Relaxed structures: NbCo2Al

In NbCo2Al, every Al atom was replaced by Ti, Cu or Pt. Each began in the structure of NbCo2Al, and the atoms and the lattice relaxed within its symmetry.

NbCo2Al (Fm-3m), spin-polarized, relaxed in optB88-vdW (VASP):
{"group": "Fm-3m", "cell": {"a": 5.947}, "sites": [["Al", "4b", 0, 0, 0.5], ["Co", "8c", 0.25, 0.25, 0.25], ["Nb", "4a", 0, 0, 0]]}

NbCo2Al (Fm-3m), spin-polarized, relaxed in HSE03 (our DFT code):
{"group": "Fm-3m", "cell": {"a": 5.961}, "sites": [["Al", "4b", 0, 0, 0.5], ["Co", "8c", 0.25, 0.25, 0.25], ["Nb", "4a", 0, 0, 0]]}

NbCo2Ti (Fm-3m), spin-polarized, relaxed in PBEsol (our DFT code):
{"group": "Fm-3m", "cell": {"a": 5.991}, "sites": [["Co", "8c", 0.25, 0.25, 0.25], ["Nb", "4a", 0, 0, 0], ["Ti", "4b", 0, 0, 0.5]]}

NbCo2Ti (Fm-3m), spin-polarized, relaxed in optB88-vdW (VASP):
{"group": "Fm-3m", "cell": {"a": 6.047}, "sites": [["Co", "8c", 0.25, 0.25, 0.25], ["Nb", "4a", 0, 0, 0], ["Ti", "4b", 0, 0, 0.5]]}

NbCo2Ti (Fm-3m), spin-polarized, relaxed in LAK (VASP):
{"group": "Fm-3m", "cell": {"a": 6.192}, "sites": [["Co", "8c", 0.25, 0.25, 0.25], ["Nb", "4a", 0, 0, 0], ["Ti", "4b", 0, 0, 0.5]]}

NbCo2Ti (Fm-3m), spin-polarized, relaxed in HSE06 (our DFT code):
{"group": "Fm-3m", "cell": {"a": 6.112}, "sites": [["Co", "8c", 0.25, 0.25, 0.25], ["Nb", "4a", 0, 0, 0], ["Ti", "4b", 0, 0, 0.5]]}

NbCo2Ti (Fm-3m), spin-polarized, relaxed in HSE03 (our DFT code):
{"group": "Fm-3m", "cell": {"a": 6.115}, "sites": [["Co", "8c", 0.25, 0.25, 0.25], ["Nb", "4a", 0, 0, 0], ["Ti", "4b", 0, 0, 0.5]]}

NbCo2Cu (Fm-3m), relaxed in optB88-vdW (VASP):
{"group": "Fm-3m", "cell": {"a": 5.84}, "sites": [["Co", "8c", 0.25, 0.25, 0.25], ["Cu", "4b", 0, 0, 0.5], ["Nb", "4a", 0, 0, 0]]}

NbCo2Cu (Fm-3m), relaxed in LAK (VASP) (doubtful: a missing or small moment may come from starting with too little spin, or none):
{"group": "Fm-3m", "cell": {"a": 5.89}, "sites": [["Co", "8c", 0.25, 0.25, 0.25], ["Cu", "4b", 0, 0, 0.5], ["Nb", "4a", 0, 0, 0]]}

NbCo2Cu (Fm-3m), relaxed in HSE03 (our DFT code) (doubtful: a missing or small moment may come from starting with too little spin, or none):
{"group": "Fm-3m", "cell": {"a": 5.79}, "sites": [["Co", "8c", 0.25, 0.25, 0.25], ["Cu", "4b", 0, 0, 0.5], ["Nb", "4a", 0, 0, 0]]}

NbCo2Pt (Fm-3m), spin-polarized, unstable to distortion according to a learned potential, relaxed in optB88-vdW (VASP):
{"group": "Fm-3m", "cell": {"a": 5.994}, "sites": [["Co", "8c", 0.25, 0.25, 0.25], ["Nb", "4a", 0, 0, 0], ["Pt", "4b", 0, 0, 0.5]]}

NbCo2Pt (Fm-3m), spin-polarized, unstable to distortion according to a learned potential, relaxed in HSE06 (our DFT code):
{"group": "Fm-3m", "cell": {"a": 6.094}, "sites": [["Co", "8c", 0.25, 0.25, 0.25], ["Nb", "4a", 0, 0, 0], ["Pt", "4b", 0, 0, 0.5]]}

NbCo2Pt (Fm-3m), spin-polarized, unstable to distortion according to a learned potential, relaxed in HSE03 (our DFT code):
{"group": "Fm-3m", "cell": {"a": 6.098}, "sites": [["Co", "8c", 0.25, 0.25, 0.25], ["Nb", "4a", 0, 0, 0], ["Pt", "4b", 0, 0, 0.5]]}

NbCo2Cu (Fm-3m), held on the lattice of NbCo2Al, spin-polarized, relaxed in r2SCAN (our DFT code):
{"group": "Fm-3m", "cell": {"a": 5.935}, "sites": [["Co", "8c", 0.25, 0.25, 0.25], ["Cu", "4b", 0, 0, 0.5], ["Nb", "4a", 0, 0, 0]]}

NbCo2Cu (Fm-3m), held on the lattice of NbCo2Al, spin-polarized, relaxed in PBEsol (our DFT code):
{"group": "Fm-3m", "cell": {"a": 5.895}, "sites": [["Co", "8c", 0.25, 0.25, 0.25], ["Cu", "4b", 0, 0, 0.5], ["Nb", "4a", 0, 0, 0]]}

NbCo2Cu (Fm-3m), held on the lattice of NbCo2Al, spin-polarized, relaxed in optB88-vdW (VASP):
{"group": "Fm-3m", "cell": {"a": 5.947}, "sites": [["Co", "8c", 0.25, 0.25, 0.25], ["Cu", "4b", 0, 0, 0.5], ["Nb", "4a", 0, 0, 0]]}

NbCo2Cu (Fm-3m), held on the lattice of NbCo2Al, spin-polarized, relaxed in LAK (VASP) (doubtful):
{"group": "Fm-3m", "cell": {"a": 6.024}, "sites": [["Co", "8c", 0.25, 0.25, 0.25], ["Cu", "4b", 0, 0, 0.5], ["Nb", "4a", 0, 0, 0]]}

NbCo2Cu (Fm-3m), held on the lattice of NbCo2Al, spin-polarized, relaxed in HSE06 (our DFT code) (doubtful):
{"group": "Fm-3m", "cell": {"a": 5.956}, "sites": [["Co", "8c", 0.25, 0.25, 0.25], ["Cu", "4b", 0, 0, 0.5], ["Nb", "4a", 0, 0, 0]]}

NbCo2Cu (Fm-3m), held on the lattice of NbCo2Al, spin-polarized, relaxed in HSE03 (our DFT code) (doubtful):
{"group": "Fm-3m", "cell": {"a": 5.961}, "sites": [["Co", "8c", 0.25, 0.25, 0.25], ["Cu", "4b", 0, 0, 0.5], ["Nb", "4a", 0, 0, 0]]}
